Computed properties of Ta4Nb3 (I4/mmm)

This crystal was derived from Ta4Mo3 (I4/mmm) by replacing Mo by Nb.

Structure relaxed by PBEsol in our DFT code. Relaxed separately: the hybrid HSE06 (our DFT code), the machine-learned potential MACE-MPA-0 and r2SCAN (our DFT code).

Computing times, on virtual CPUs of a shared AMD EPYC server
Method | k-points | One run
PBEsol (our DFT code) | 12×12×12 | 71 s on 1 CPU
r2SCAN (our DFT code) | 12×12×12 | 72 s on 1 CPU
MS-PBEl (VASP) | 12×12×12 | not given
HSE06 (our DFT code) | 10×10×10 | 37 s on 16 CPUs
MACE-MPA-0 | n/a | under 1 s on 1 CPU
One run is the wall time to compute the 7-atom cell from scratch, at fixed geometry with those k-points, plus any analysis of its bands, orbitals and charges, which differs between methods.

HSE06 tends to make a metal's bands too wide and its moments too large, so a GGA is often nearer to measurement. The density of states is a broadened average over interpolated bands, and can be 20% or more from the value at the Fermi level itself.

data_Ta4Nb3
_symmetry_space_group_name_H-M 'I4/mmm'
_symmetry_Int_Tables_number 139
_cell_length_a 3.277
_cell_length_b 3.277
_cell_length_c 22.935
_cell_angle_alpha 90
_cell_angle_beta 90
_cell_angle_gamma 90
loop_
_atom_site_label
_atom_site_fract_x
_atom_site_fract_y
_atom_site_fract_z
Nb1 0 0 0
Nb2 0 0 0.1428
Ta1 0 0 0.2861
Ta2 0 0 0.4285

At 0 K, PBEsol finds no imaginary vibration at the zone centre.

Property | Method and value
Formation energy (eV/atom) | PBEsol gives −0.001, HSE06 gives 0.001, MACE-MPA-0 gives −0.005, r2SCAN gives 0.005
Volume per atom (Å³) | PBEsol gives 17.60, HSE06 gives 18.01, MACE-MPA-0 gives 18.28, r2SCAN gives 18.03
Bulk modulus (GPa) | PBEsol gives 197, MACE-MPA-0 gives 178, r2SCAN gives 191
Density of states at E_F (states/eV per atom) | PBEsol gives 1.38, HSE06 gives 1.19, r2SCAN gives 1.35
Shear modulus (GPa) | PBEsol gives 55, MACE-MPA-0 gives 23, r2SCAN gives 51
Debye temperature from elasticity (K) | PBEsol gives 261, MACE-MPA-0 gives 171, r2SCAN gives 251
Highest phonon at Γ (cm⁻¹) | PBEsol gives 200, HSE06 gives 193, MACE-MPA-0 gives 183, r2SCAN gives 197

It has no band gap in PBEsol, and the states at the Fermi level are mainly Ta d and Nb d. It has none in HSE06 either.